Relaxed structures: Cd4ZnSeTe4

In Cd4ZnSeTe4, every Zn atom was replaced by Mg or Hg. Each began in the structure of Cd4ZnSeTe4, and the atoms and the lattice relaxed within its symmetry.

Cd4ZnSeTe4 (R3m), relaxed in r2SCAN+rVV10:
{"group": "R3m", "cell": {"a": 4.483, "c": 55.146}, "sites": [["Cd", "3a", 0, 0, 0.0023], ["Cd", "3a", 0, 0, 0.3973], ["Cd", "3a", 0, 0, 0.5989], ["Cd", "3a", 0, 0, 0.8004], ["Se", "3a", 0, 0, 0.3495], ["Te", "3a", 0, 0, 0.1526], ["Te", "3a", 0, 0, 0.5478], ["Te", "3a", 0, 0, 0.7495], ["Te", "3a", 0, 0, 0.9512], ["Zn", "3a", 0, 0, 0.2004]]}

Cd4ZnSeTe4 (R3m), relaxed in r2SCANh:
{"group": "R3m", "cell": {"a": 4.503, "c": 55.373}, "sites": [["Cd", "3a", 0, 0, 0.1996], ["Cd", "3a", 0, 0, 0.4011], ["Cd", "3a", 0, 0, 0.6026], ["Cd", "3a", 0, 0, 0.9977], ["Se", "3a", 0, 0, 0.6504], ["Te", "3a", 0, 0, 0.0488], ["Te", "3a", 0, 0, 0.2505], ["Te", "3a", 0, 0, 0.4521], ["Te", "3a", 0, 0, 0.8475], ["Zn", "3a", 0, 0, 0.7997]]}

Cd4MgSeTe4 (R3m), relaxed in r2SCAN:
{"group": "R3m", "cell": {"a": 4.567, "c": 55.85}, "sites": [["Cd", "3a", 0, 0, 0.2012], ["Cd", "3a", 0, 0, 0.3992], ["Cd", "3a", 0, 0, 0.603], ["Cd", "3a", 0, 0, 0.997], ["Mg", "3a", 0, 0, 0.7996], ["Se", "3a", 0, 0, 0.6506], ["Te", "3a", 0, 0, 0.0479], ["Te", "3a", 0, 0, 0.2518], ["Te", "3a", 0, 0, 0.4499], ["Te", "3a", 0, 0, 0.8498]]}

Cd4MgSeTe4 (R3m), relaxed in PBEsol:
{"group": "R3m", "cell": {"a": 4.526, "c": 55.361}, "sites": [["Cd", "3a", 0, 0, 0.2014], ["Cd", "3a", 0, 0, 0.3989], ["Cd", "3a", 0, 0, 0.603], ["Cd", "3a", 0, 0, 0.9969], ["Mg", "3a", 0, 0, 0.7997], ["Se", "3a", 0, 0, 0.6506], ["Te", "3a", 0, 0, 0.0478], ["Te", "3a", 0, 0, 0.2519], ["Te", "3a", 0, 0, 0.4496], ["Te", "3a", 0, 0, 0.8501]]}

Cd4HgSeTe4 (R3m), relaxed in r2SCAN:
{"group": "R3m", "cell": {"a": 4.583, "c": 56.028}, "sites": [["Cd", "3a", 0, 0, 0.2016], ["Cd", "3a", 0, 0, 0.3984], ["Cd", "3a", 0, 0, 0.6031], ["Cd", "3a", 0, 0, 0.9968], ["Hg", "3a", 0, 0, 0.8001], ["Se", "3a", 0, 0, 0.6506], ["Te", "3a", 0, 0, 0.0475], ["Te", "3a", 0, 0, 0.2522], ["Te", "3a", 0, 0, 0.449], ["Te", "3a", 0, 0, 0.8508]]}

Cd4HgSeTe4 (R3m), relaxed in PBEsol:
{"group": "R3m", "cell": {"a": 4.538, "c": 55.469}, "sites": [["Cd", "3a", 0, 0, 0.2016], ["Cd", "3a", 0, 0, 0.3984], ["Cd", "3a", 0, 0, 0.6031], ["Cd", "3a", 0, 0, 0.9967], ["Hg", "3a", 0, 0, 0.8001], ["Se", "3a", 0, 0, 0.6506], ["Te", "3a", 0, 0, 0.0476], ["Te", "3a", 0, 0, 0.2522], ["Te", "3a", 0, 0, 0.449], ["Te", "3a", 0, 0, 0.8507]]}

Cd4HgSeTe4 (R3m), relaxed in r2SCAN+rVV10:
{"group": "R3m", "cell": {"a": 4.554, "c": 55.678}, "sites": [["Cd", "3a", 0, 0, 0.0033], ["Cd", "3a", 0, 0, 0.3968], ["Cd", "3a", 0, 0, 0.6016], ["Cd", "3a", 0, 0, 0.7984], ["Hg", "3a", 0, 0, 0.1999], ["Se", "3a", 0, 0, 0.3493], ["Te", "3a", 0, 0, 0.1493], ["Te", "3a", 0, 0, 0.551], ["Te", "3a", 0, 0, 0.7478], ["Te", "3a", 0, 0, 0.9525]]}

Cd4HgSeTe4 (R3m), relaxed in r2SCANh:
{"group": "R3m", "cell": {"a": 4.572, "c": 55.93}, "sites": [["Cd", "3a", 0, 0, 0.2015], ["Cd", "3a", 0, 0, 0.3985], ["Cd", "3a", 0, 0, 0.6031], ["Cd", "3a", 0, 0, 0.9968], ["Hg", "3a", 0, 0, 0.8001], ["Se", "3a", 0, 0, 0.6506], ["Te", "3a", 0, 0, 0.0476], ["Te", "3a", 0, 0, 0.2521], ["Te", "3a", 0, 0, 0.449], ["Te", "3a", 0, 0, 0.8507]]}
